Computed properties of Y2RuFeZn (Imm2)

This crystal was derived from Y2RuNiZn (Imm2) by replacing Ni by Fe.

Structure relaxed by r2SCAN in our DFT code. Also run on that structure: PBEsol+SOC (VASP). Relaxed separately: the hybrid HSEsol (our DFT code) and PBEsol (our DFT code).

Computing times, on virtual CPUs of a shared AMD EPYC server
Method | k-points | One run
r2SCAN (our DFT code) | 11×11×11 | 3.6 min on 2 CPUs
PBEsol (our DFT code) | 11×11×11 | 94 s on 2 CPUs
PBEsol+SOC (VASP) | 11×11×11 | not given
r2SCAN+rVV10 (our DFT code) | 11×11×11 | 1.8 min on 2 CPUs
TM (VASP) | 11×11×11 | not given
HSEsol (our DFT code) | 9×9×9 | 77 s on 16 CPUs
PBEsol+DMFT (w2dynamics) | 8×8×8 | not given
One run is the wall time to compute the 5-atom cell from scratch, at fixed geometry with those k-points, plus any analysis of its bands, orbitals and charges, which differs between methods. DMFT's k-points and times are for primitive cells, which can have fewer atoms, and one run covers its bands and all the iterations of its loop.

r2SCAN tends to overstate a metal's moments. HSEsol tends to make a metal's bands too wide and its moments too large, so a GGA is often nearer to measurement. HSEsol is HSE06's screened hybrid on PBEsol in place of PBE. The density of states is a broadened average over interpolated bands, and can be 20% or more from the value at the Fermi level itself. Bulk Y2RuFeZn was computed with parallel spins. At its relaxed geometry under PBEsol, the lower of two antiparallel starts ends about 25 meV per magnetic atom higher, and no other order was tried. That test may not hold for r2SCAN, which finds much larger moments.

The crystal is orthorhombic (Imm2). Its primitive cell in fractional coordinates:
a, b, c = 5.487, 5.487, 5.487 Å; α, β, γ = 134.54°, 78.26°, 120.14°
Fe 0.7381 0.7381 0
Zn 0.0078 0.5078 0.5
Y 0.6967 0.9946 0.7021
Y 0.2925 0.9946 0.2979
Ru 0.2904 0.2904 0

At 0 K, r2SCAN finds no imaginary vibration at the zone centre.

Property | Method and value
Formation energy (eV/atom) | r2SCAN gives −0.226, PBEsol gives −0.212
Spin moment per atom (μB) | r2SCAN gives 0.43, HSEsol gives 0.51, PBEsol gives 0.30, PBEsol+SOC gives 0.34
Volume per atom (Å³) | r2SCAN gives 19.76, HSEsol gives 19.59, PBEsol gives 18.72
Bulk modulus (GPa) | PBEsol gives 99
Density of states at E_F (states/eV per atom) | r2SCAN gives 0.65, HSEsol gives 0.44, PBEsol gives 0.78, PBEsol+SOC gives 0.81
Shear modulus (GPa) | PBEsol gives 39
Debye temperature from elasticity (K) | PBEsol gives 294

It has no band gap in r2SCAN. It has none in HSEsol either. Dynamical mean-field theory (PBEsol+DMFT in w2dynamics; U = 6.6 eV and J = 0.82 eV on Fe d; U = 4.7 eV and J = 0.62 eV on Ru d) describes the paramagnet at 600 K. Such results depend on U and J. The paramagnet is a metal whose quasiparticles are damped, so its mass enhancement is rough. It has a mass enhancement of 3.2 and unscreened d moments of up to 1.8 μB.